Orthorhombic TaNb2V2Mo from first principles

TaNb2V2Mo was built from TaNb2W2Mo (Cmmm; itself made from NbW by substitution) by replacing W by V.

Method
Structure relaxed by r2SCAN in a DFT program. Relaxed separately: the hybrid HSE06, PBEsol and the machine-learned potential MACE-MPA-0.

Computing times, on virtual CPUs of a shared AMD EPYC server
Method | k-points | One run
r2SCAN | 14×14×3 | 63 s on 1 CPU
PBEsol | 14×14×3 | 36 s on 1 CPU
r2SCAN (second run) | 14×14×3 | 96 s on 1 CPU
HSE06 | 11×11×3 | 49 s on 4 CPUs
MACE-MPA-0 | n/a | under 1 s on 1 CPU
One run is the wall time to compute the 6-atom cell from scratch, at fixed geometry with those k-points, plus any analysis of its bands, orbitals and charges, which differs between methods.

HSE06 tends to make a metal's bands too wide and its moments too large, so a GGA is often nearer to measurement. The density of states is a broadened average over interpolated bands, and can be 20% or more from the value at the Fermi level itself.

Structure
The crystal is orthorhombic (Cmmm). Its primitive cell in fractional coordinates:
a, b, c = 2.804, 2.804, 13.058 Å; α, β, γ = 90°, 90°, 110.02°
Nb 0 0 0.1724
Nb 0 0 0.8276
Mo 0.5 0.5 0
Ta 0 0 0.5
V 0.5 0.5 0.3364
V 0.5 0.5 0.6636

Properties
Property | Method and value
Formation energy (eV/atom) | r2SCAN gives 0.033, HSE06 gives 0.031, PBEsol gives 0.031, MACE-MPA-0 gives 0.024
Volume per atom (Å³) | r2SCAN gives 16.08, HSE06 gives 15.92, PBEsol gives 15.70, MACE-MPA-0 gives 16.26
Bulk modulus (GPa) | PBEsol gives 202, MACE-MPA-0 gives 198
Density of states at E_F (states/eV per atom) | r2SCAN gives 1.31, HSE06 gives 0.92, PBEsol gives 1.34
Shear modulus (GPa) | PBEsol gives 55, MACE-MPA-0 gives 50
Debye temperature from elasticity (K) | PBEsol gives 316, MACE-MPA-0 gives 302

It has no band gap in r2SCAN, and the states at the Fermi level are mainly V d and Nb d. It has none in HSE06 either.

Stability
At 0 K, r2SCAN finds no imaginary vibration at the zone centre. In r2SCAN it is unstable against its elements.